Relaxed structures: Ba2CuWO6

One point defect at a time was put into Ba2CuWO6: O vacancy (5-fold site); Ba vacancy; O interstitial. The perfect cell has 30 atoms. Its lattice was held, and the atoms relaxed.

A neutral O vacancy (5-fold site) in Ba2CuWO6 (I4/mmm), 30-atom cell, spin-polarized, relaxed in r2SCAN:
29
Lattice="-5.544 0 0 0 -5.544 0 2.772 2.772 13.1587" pbc="T T T"
O -4.133 -4.133 0.037
O -1.411 -4.133 0.037
W -2.772 -2.772 0.045
O -4.133 -1.411 0.037
O -1.411 -1.411 0.037
O -2.772 -2.772 1.923
Ba 0 -2.772 2.199
Ba -2.772 0 2.199
O -4.254 -4.254 4.116
O -1.29 -4.254 4.116
O -4.254 -1.29 4.116
O -1.29 -1.29 4.116
Cu -2.772 -2.772 4.533
W 0 0 4.557
O 0 0 6.373
O -2.772 -2.772 6.782
Ba 0 -2.772 6.752
Ba -2.772 0 6.752
O -1.422 -1.422 8.747
O 1.422 -1.422 8.747
O -1.422 1.422 8.747
O 1.422 1.422 8.747
W -2.772 -2.772 8.802
Cu 0 0 8.946
O -2.772 -2.772 10.698
Ba 0 -2.772 11.04
Ba -2.772 0 11.04
O 0 0 11.251
Cu -2.772 -2.772 13.118

A neutral O vacancy (5-fold site) in Ba2CuWO6 (I4/mmm), 30-atom cell, spin-polarized, relaxed in PBEsol (doubtful):
29
Lattice="-5.5118 0 0 0 -5.5118 0 2.7559 2.7559 13.0518" pbc="T T T"
O -4.115 -4.115 0.03
O -1.397 -4.115 0.03
W -2.756 -2.756 0.047
O -4.115 -1.397 0.03
O -1.397 -1.397 0.03
O -2.756 -2.756 1.92
Ba 0 -2.756 2.196
Ba -2.756 0 2.196
O -4.22 -4.22 4.073
O -1.292 -4.22 4.073
O -4.22 -1.292 4.073
O -1.292 -1.292 4.073
W 0 0 4.511
Cu -2.756 -2.756 4.571
O 0 0 6.329
O -2.756 -2.756 6.691
Ba 0 -2.756 6.706
Ba -2.756 0 6.706
W -2.756 -2.756 8.726
O -1.408 -1.408 8.661
O 1.408 -1.408 8.661
O -1.408 1.408 8.661
O 1.408 1.408 8.661
Cu 0 0 8.9
O -2.756 -2.756 10.62
Ba 0 -2.756 10.958
Ba -2.756 0 10.958
O 0 0 11.137
Cu -2.756 -2.756 13.014

A neutral Ba vacancy in Ba2CuWO6 (I4/mmm), 30-atom cell, spin-polarized, relaxed in r2SCAN:
{"group": "I-4m2", "cell": {"a": 5.544, "c": 26.317}, "sites": [["Ba", "2d", 0, 0.5, 0.75], ["Ba", "4f", 0, 0.5, 0.0887], ["Ba", "4f", 0, 0.5, 0.5864], ["Cu", "2a", 0, 0, 0], ["Cu", "4e", 0, 0, 0.3204], ["O", "4e", 0, 0, 0.0985], ["O", "4e", 0, 0, 0.2439], ["O", "4e", 0, 0, 0.4276], ["O", "8g", 0.2481, 0.2481, 0.5], ["O", "16j", 0.2424, 0.2512, 0.8318], ["W", "2b", 0, 0, 0.5], ["W", "4e", 0, 0, 0.1725]]}

A neutral Ba vacancy in Ba2CuWO6 (I4/mmm), 30-atom cell, spin-polarized, relaxed in PBEsol (doubtful):
{"group": "I-4m2", "cell": {"a": 5.512, "c": 26.104}, "sites": [["Ba", "2d", 0, 0.5, 0.75], ["Ba", "4f", 0, 0.5, 0.0872], ["Ba", "4f", 0, 0.5, 0.5852], ["Cu", "2a", 0, 0, 0], ["Cu", "4e", 0, 0, 0.3279], ["O", "4e", 0, 0, 0.094], ["O", "4e", 0, 0, 0.2402], ["O", "4e", 0, 0, 0.4273], ["O", "8g", 0.249, 0.249, 0.5], ["O", "16j", 0.244, 0.2548, 0.8352], ["W", "2b", 0, 0, 0.5], ["W", "4e", 0, 0, 0.1704]]}

A neutral O interstitial in Ba2CuWO6 (I4/mmm), 30-atom cell, spin-polarized, relaxed in r2SCAN:
31
Lattice="-5.544 0 0 0 -5.544 0 2.772 2.772 13.1587" pbc="T T T"
O -2.756 -2.788 1.776
Ba 0.017 -2.768 1.991
Ba -2.776 -0.017 1.991
O -0.042 0.042 2.232
O -4.174 -1.37 4.125
W 0.022 -0.022 4.071
O -4.165 -4.211 4.161
Cu -2.748 -2.796 4.245
O -1.333 -1.379 4.161
O -1.293 -4.251 4.415
O 0.311 -0.311 6.079
Ba 0.014 -2.775 6.558
Ba -2.769 -0.014 6.558
O -2.735 -2.809 6.864
O -0.354 0.354 7.141
O 1.409 -1.409 8.725
W -2.787 -2.757 8.792
O -1.436 -1.416 8.851
O 1.416 1.436 8.851
Cu -0.007 0.007 8.997
O -1.459 1.459 8.964
O -2.852 -2.692 10.735
Ba -0.019 -2.767 10.879
Ba -2.777 0.019 10.879
O 0.014 -0.014 11.072
Cu -2.772 -2.772 12.928
O -1.355 -1.356 13.039
O 1.357 -1.357 13.047
W 0.01 -0.01 13.032
O -1.355 1.355 13.044
O 1.356 1.355 13.039

A neutral O interstitial in Ba2CuWO6 (I4/mmm), 30-atom cell, spin-polarized, relaxed in PBEsol:
31
Lattice="-5.5118 0 0 0 -5.5118 0 2.7559 2.7559 13.0518" pbc="T T T"
O -2.745 -2.767 1.796
Ba 0.017 -2.753 1.967
Ba -2.759 -0.017 1.967
O -0.037 0.037 2.189
W 0.019 -0.019 4.031
O -4.135 -4.181 4.12
O -4.147 -1.365 4.125
O -1.331 -1.377 4.12
Cu -2.728 -2.784 4.18
O -1.294 -4.218 4.376
O 0.282 -0.282 6.046
Ba 0.036 -2.755 6.455
Ba -2.757 -0.036 6.455
O -2.697 -2.815 6.795
O -0.39 0.39 7.088
O 1.393 -1.393 8.62
W -2.767 -2.745 8.716
O -1.417 -1.408 8.78
O 1.408 1.417 8.78
Cu -0.004 0.004 8.934
O -1.438 1.438 8.938
O -2.857 -2.655 10.659
Ba -0.017 -2.753 10.801
Ba -2.759 0.017 10.801
O 0.026 -0.026 10.986
Cu -2.754 -2.758 12.823
O -1.349 -1.355 12.944
W 0.012 -0.012 12.937
O -1.349 1.349 12.94
O 1.355 1.349 12.944
O 1.356 -1.356 12.969
